Relaxed structures: C

In pure C, one C atom in 54 was replaced by Cl or Ga. All runs used one cell of 54 atoms, in which the atoms and the lattice relaxed.

Cl substituting for C in C (Fd-3m), 1 in 54, spin-polarized, relaxed in r2SCAN (VASP):
{"group": "F-43m", "cell": {"a": 10.832}, "sites": [["C", "4b", 0, 0, 0.5], ["C", "16e", 0.0834, 0.0834, 0.4166], ["C", "16e", 0.0836, 0.0836, 0.0836], ["C", "16e", 0.1491, 0.1491, 0.8509], ["C", "16e", 0.1668, 0.1668, 0.1668], ["C", "24f", 0, 0, 0.1674], ["C", "24g", 0.0836, 0.25, 0.25], ["C", "48h", 0, 0.1673, 0.3327], ["C", "48h", 0.0815, 0.0815, 0.7517], ["Cl", "4d", 0.25, 0.25, 0.75]]}

Cl substituting for C in C (Fd-3m), 1 in 54, spin-polarized, relaxed in PBEsol (VASP) (doubtful):
{"group": "F-43m", "cell": {"a": 10.804}, "sites": [["C", "4b", 0, 0, 0.5], ["C", "16e", 0.0834, 0.0834, 0.4166], ["C", "16e", 0.0836, 0.0836, 0.0836], ["C", "16e", 0.1491, 0.1491, 0.8509], ["C", "16e", 0.1668, 0.1668, 0.1668], ["C", "24f", 0, 0, 0.1671], ["C", "24g", 0.0836, 0.25, 0.25], ["C", "48h", 0, 0.1672, 0.6672], ["C", "48h", 0.0816, 0.0816, 0.7513], ["Cl", "4d", 0.25, 0.25, 0.75]]}

Ga substituting for C in C (Fd-3m), 1 in 54, spin-polarized, relaxed in r2SCAN (VASP) (doubtful):
{"group": "F-43m", "cell": {"a": 10.818}, "sites": [["C", "4b", 0, 0, 0.5], ["C", "16e", 0.0835, 0.0835, 0.4165], ["C", "16e", 0.0835, 0.0835, 0.0835], ["C", "16e", 0.1545, 0.1545, 0.8455], ["C", "16e", 0.1668, 0.1668, 0.1668], ["C", "24f", 0, 0, 0.1674], ["C", "24g", 0.0836, 0.25, 0.25], ["C", "48h", 0.0003, 0.167, 0.333], ["C", "48h", 0.0815, 0.0815, 0.7516], ["Ga", "4d", 0.25, 0.25, 0.75]]}

Ga substituting for C in C (Fd-3m), 1 in 54, spin-polarized, relaxed in PBEsol (VASP):
{"group": "F-43m", "cell": {"a": 10.794}, "sites": [["C", "4b", 0, 0, 0.5], ["C", "16e", 0.0835, 0.0835, 0.4165], ["C", "16e", 0.0835, 0.0835, 0.0835], ["C", "16e", 0.1543, 0.1543, 0.8457], ["C", "16e", 0.1668, 0.1668, 0.1668], ["C", "24f", 0, 0, 0.1673], ["C", "24g", 0.0835, 0.25, 0.25], ["C", "48h", 0.0003, 0.1669, 0.3331], ["C", "48h", 0.0814, 0.0814, 0.7514], ["Ga", "4d", 0.25, 0.25, 0.75]]}
